Hexagonal Ti6NiBi2 from first principles

The starting structure is a calculated one from the Open Quantum Materials Database.

How was it computed?
PBEsol: plane-wave DFT (our DFT code), gave the structure
HSE06: hybrid DFT (our DFT code), relaxed for itself
PET-OMat-S: machine-learned potential, relaxed for itself

Computing times, on virtual CPUs of a shared AMD EPYC server
Method | k-points | One run
PBEsol (our DFT code) | 5×5×9 | 32 s on 1 CPU
r2SCAN (our DFT code) | 5×5×9 | 45 s on 1 CPU
HSE06 (our DFT code) | 5×5×9 | 66 s on 6 CPUs
PET-OMat-S | n/a | under 1 s on 1 CPU
One run is the wall time to compute the 9-atom cell from scratch, at fixed geometry with those k-points, plus any analysis of its bands, orbitals and charges, which differs between methods.

The properties listed below are for a state with no moment on Ni. HSE06 tends to make a metal's bands too wide and its moments too large, so a GGA is often nearer to measurement. The density of states is a broadened average over interpolated bands, and can be 20% or more from the value at the Fermi level itself.

Where are the atoms?
data_Ti6NiBi2
_symmetry_space_group_name_H-M 'P-62m'
_symmetry_Int_Tables_number 189
_cell_length_a 7.304
_cell_length_b 7.304
_cell_length_c 3.472
_cell_angle_alpha 90
_cell_angle_beta 90
_cell_angle_gamma 120
loop_
_atom_site_label
_atom_site_fract_x
_atom_site_fract_y
_atom_site_fract_z
Ti1 0 0.3796 0
Ti2 0 0.7677 0.5
Ni1 0 0 0
Bi1 0.3333 0.6667 0.5

What is known of its stability?
At 0 K, PBEsol finds no imaginary vibration at the zone centre.

What does the calculation predict?
Property | Method and value
Formation energy (eV/atom) | PBEsol gives −0.262, HSE06 gives −0.240, PET-OMat-S gives −0.189
Volume per atom (Å³) | PBEsol gives 17.82, HSE06 gives 18.00, PET-OMat-S gives 18.59
Bulk modulus (GPa) | PBEsol gives 117, PET-OMat-S gives 104
Density of states at E_F (states/eV per atom) | PBEsol gives 0.92, HSE06 gives 0.62
Shear modulus (GPa) | PBEsol gives 59, PET-OMat-S gives 45
Debye temperature from elasticity (K) | PBEsol gives 348, PET-OMat-S gives 305

It has no band gap in PBEsol, and the states at the Fermi level are mainly Ti d. It has none in HSE06 either. PBEsol in the program GPAW has no result, as it didn't converge within the allowed steps.